Crystal record: MoWAg2CuAl3 (Pm)

MoWAg2CuAl3 was modelled from W2Ag2CuAl3 (P4mm; itself made from W2CuAl5 by substitution) by making a 2 + 2 superlattice of W and Mo (100) planes.

How was it computed?
Our DFT code relaxed the cell in r2SCAN, with our DFT code's soft PAW datasets, plane waves to 500 eV, Gaussian smearing of 0.1 eV. A copy was also relaxed with the hybrid HSE06 (our DFT code).

Computing times, on virtual CPUs of a shared AMD EPYC server
Method | k-points | One run
r2SCAN (our DFT code) | 9×4×4 | 3.7 min on 1 CPU
r2SCAN (VASP) | 9×4×4 | not given
OFR2 (VASP) | 9×4×4 | not given
HSE06 (our DFT code) | 9×4×4 | 2 min on 8 CPUs
One run is the wall time to compute the 16-atom cell from scratch, at fixed geometry with those k-points, plus any analysis of its bands, orbitals and charges, which differs between methods.

HSE06 tends to make a metal's bands too wide and its moments too large, so a GGA is often nearer to measurement. The density of states is a broadened average over interpolated bands, and can be 20% or more from the value at the Fermi level itself. The k-mesh alone can make changes of about 3% in the density of states, so its trend here is hardly resolved. A review of the runs doubts the density of states, as the average over energy may be far from the value at the Fermi level itself, and can even change the other way.

Where are the atoms?
The crystal is monoclinic (Pm). Its primitive cell in POSCAR format:
MoWAg2CuAl3
1.0
-3.8047 0 0
0 0.0003 -7.6182
0 -8.361 0.0004
Al Cu Ag Mo W
6 2 4 2 2
Direct
0.5 0.9998 0.2608
0.5 0.5002 0.2598
0 0.7491 0.2612
0 0.2508 0.2591
0.5 0.751 0.0027
0.5 0.2491 0.0019
0 0.0028 0.4971
0 0.4972 0.4993
0 0.7498 0.7421
0 0.2502 0.7429
0.5 0.0001 0.7411
0.5 0.4999 0.7434
0 0 0.0078
0.5 0.749 0.4854
0 0.5001 0.0091
0.5 0.2509 0.4864

What is known of its stability?
At 0 K, the machine-learned potential PET-MAD-S 1.6 finds no imaginary vibration in a supercell of 32 atoms. In r2SCAN it is unstable against its elements.

What does the calculation predict?
Property | Method and value
Formation energy (eV/atom) | r2SCAN gives 0.190, HSE06 gives 0.231
Volume per atom (Å³) | r2SCAN gives 15.15, HSE06 gives 15.20
Density of states within 0.4 eV of E_F (states/eV per atom) | r2SCAN gives 0.55, HSE06 gives 0.39

It has no band gap in r2SCAN, and the states at the Fermi level are mainly Mo d and W d. It has none in HSE06 either. The force field EAM disagrees on the volume per atom, giving 16.39 Å³.